Relaxed structures: SrZn2Al6

In SrZn2Al6, one Sr atom in 4 was replaced by Ca, Ba or La. All runs used one cell of 36 atoms, in which the atoms and the lattice relaxed.

SrZn2Al6 (P4/mmm), relaxed in r2SCAN:
{"group": "P4/mmm", "cell": {"a": 4.103, "c": 9.854}, "sites": [["Al", "1b", 0, 0, 0.5], ["Al", "1d", 0.5, 0.5, 0.5], ["Al", "4i", 0, 0.5, 0.298], ["Sr", "1a", 0, 0, 0], ["Zn", "2h", 0.5, 0.5, 0.132]]}

SrZn2Al6 (P4/mmm), relaxed in r2SCAN+SOC:
{"group": "P4/mmm", "cell": {"a": 4.102, "c": 9.855}, "sites": [["Al", "1b", 0, 0, 0.5], ["Al", "1d", 0.5, 0.5, 0.5], ["Al", "4i", 0, 0.5, 0.2981], ["Sr", "1a", 0, 0, 0], ["Zn", "2h", 0.5, 0.5, 0.132]]}

Ca substituting for Sr in SrZn2Al6 (P4/mmm), 1 in 4, relaxed in r2SCAN:
{"group": "I4/mmm", "cell": {"a": 8.171, "c": 19.666}, "sites": [["Al", "4d", 0, 0.5, 0.25], ["Al", "4e", 0, 0, 0.2511], ["Al", "8f", 0.25, 0.25, 0.25], ["Al", "16n", 0, 0.2488, 0.149], ["Al", "16n", 0, 0.2506, 0.352], ["Ca", "2a", 0, 0, 0], ["Sr", "2b", 0, 0, 0.5], ["Sr", "4c", 0, 0.5, 0], ["Zn", "16m", 0.2464, 0.2464, 0.0651]]}

Ca substituting for Sr in SrZn2Al6 (P4/mmm), 1 in 4, relaxed in PBEsol:
{"group": "I4/mmm", "cell": {"a": 8.158, "c": 19.62}, "sites": [["Al", "4d", 0, 0.5, 0.25], ["Al", "4e", 0, 0, 0.2511], ["Al", "8f", 0.25, 0.25, 0.25], ["Al", "16n", 0, 0.2489, 0.1479], ["Al", "16n", 0, 0.2506, 0.3531], ["Ca", "2a", 0, 0, 0], ["Sr", "2b", 0, 0, 0.5], ["Sr", "4c", 0, 0.5, 0], ["Zn", "16m", 0.2465, 0.2465, 0.0641]]}

Ca substituting for Sr in SrZn2Al6 (P4/mmm), 1 in 4, relaxed in r2SCAN+SOC:
{"group": "I4/mmm", "cell": {"a": 8.171, "c": 19.669}, "sites": [["Al", "4d", 0, 0.5, 0.25], ["Al", "4e", 0, 0, 0.2511], ["Al", "8f", 0.25, 0.25, 0.25], ["Al", "16n", 0, 0.2488, 0.149], ["Al", "16n", 0, 0.2506, 0.352], ["Ca", "2a", 0, 0, 0], ["Sr", "2b", 0, 0, 0.5], ["Sr", "4c", 0, 0.5, 0], ["Zn", "16m", 0.2464, 0.2464, 0.0651]]}

Ba substituting for Sr in SrZn2Al6 (P4/mmm), 1 in 4, relaxed in r2SCAN:
{"group": "I4/mmm", "cell": {"a": 8.238, "c": 19.781}, "sites": [["Al", "4d", 0, 0.5, 0.25], ["Al", "4e", 0, 0, 0.2486], ["Al", "8f", 0.25, 0.25, 0.25], ["Al", "16n", 0, 0.2493, 0.3496], ["Al", "16n", 0, 0.2521, 0.1496], ["Ba", "2a", 0, 0, 0], ["Sr", "2b", 0, 0, 0.5], ["Sr", "4c", 0, 0.5, 0], ["Zn", "16m", 0.2465, 0.2465, 0.4329]]}

Ba substituting for Sr in SrZn2Al6 (P4/mmm), 1 in 4, relaxed in PBEsol:
{"group": "I4/mmm", "cell": {"a": 8.224, "c": 19.693}, "sites": [["Al", "4d", 0, 0.5, 0.25], ["Al", "4e", 0, 0, 0.2486], ["Al", "8f", 0.25, 0.25, 0.25], ["Al", "16n", 0, 0.2494, 0.3508], ["Al", "16n", 0, 0.2517, 0.1482], ["Ba", "2a", 0, 0, 0], ["Sr", "2b", 0, 0, 0.5], ["Sr", "4c", 0, 0.5, 0], ["Zn", "16m", 0.2467, 0.2467, 0.4344]]}

Ba substituting for Sr in SrZn2Al6 (P4/mmm), 1 in 4, relaxed in r2SCAN+SOC:
{"group": "I4/mmm", "cell": {"a": 8.237, "c": 19.786}, "sites": [["Al", "4d", 0, 0.5, 0.25], ["Al", "4e", 0, 0, 0.2486], ["Al", "8f", 0.25, 0.25, 0.25], ["Al", "16n", 0, 0.2493, 0.3497], ["Al", "16n", 0, 0.2521, 0.1495], ["Ba", "2a", 0, 0, 0], ["Sr", "2b", 0, 0, 0.5], ["Sr", "4c", 0, 0.5, 0], ["Zn", "16m", 0.2465, 0.2465, 0.4329]]}

La substituting for Sr in SrZn2Al6 (P4/mmm), 1 in 4, relaxed in r2SCAN:
{"group": "I4/mmm", "cell": {"a": 8.202, "c": 19.637}, "sites": [["Al", "4d", 0, 0.5, 0.25], ["Al", "4e", 0, 0, 0.2506], ["Al", "8f", 0.25, 0.25, 0.25], ["Al", "16n", 0, 0.2476, 0.1481], ["Al", "16n", 0, 0.2513, 0.3511], ["La", "2a", 0, 0, 0], ["Sr", "2b", 0, 0, 0.5], ["Sr", "4c", 0, 0.5, 0], ["Zn", "16m", 0.2496, 0.2496, 0.0657]]}

La substituting for Sr in SrZn2Al6 (P4/mmm), 1 in 4, relaxed in PBEsol:
{"group": "I4/mmm", "cell": {"a": 8.189, "c": 19.569}, "sites": [["Al", "4d", 0, 0.5, 0.25], ["Al", "4e", 0, 0, 0.2506], ["Al", "8f", 0.25, 0.25, 0.25], ["Al", "16n", 0, 0.2475, 0.1468], ["Al", "16n", 0, 0.2514, 0.3523], ["La", "2a", 0, 0, 0], ["Sr", "2b", 0, 0, 0.5], ["Sr", "4c", 0, 0.5, 0], ["Zn", "16m", 0.2495, 0.2495, 0.0645]]}

La substituting for Sr in SrZn2Al6 (P4/mmm), 1 in 4, relaxed in r2SCAN+SOC:
{"group": "I4/mmm", "cell": {"a": 8.202, "c": 19.638}, "sites": [["Al", "4d", 0, 0.5, 0.25], ["Al", "4e", 0, 0, 0.2506], ["Al", "8f", 0.25, 0.25, 0.25], ["Al", "16n", 0, 0.2476, 0.1481], ["Al", "16n", 0, 0.2513, 0.3511], ["La", "2a", 0, 0, 0], ["Sr", "2b", 0, 0, 0.5], ["Sr", "4c", 0, 0.5, 0], ["Zn", "16m", 0.2496, 0.2496, 0.0656]]}
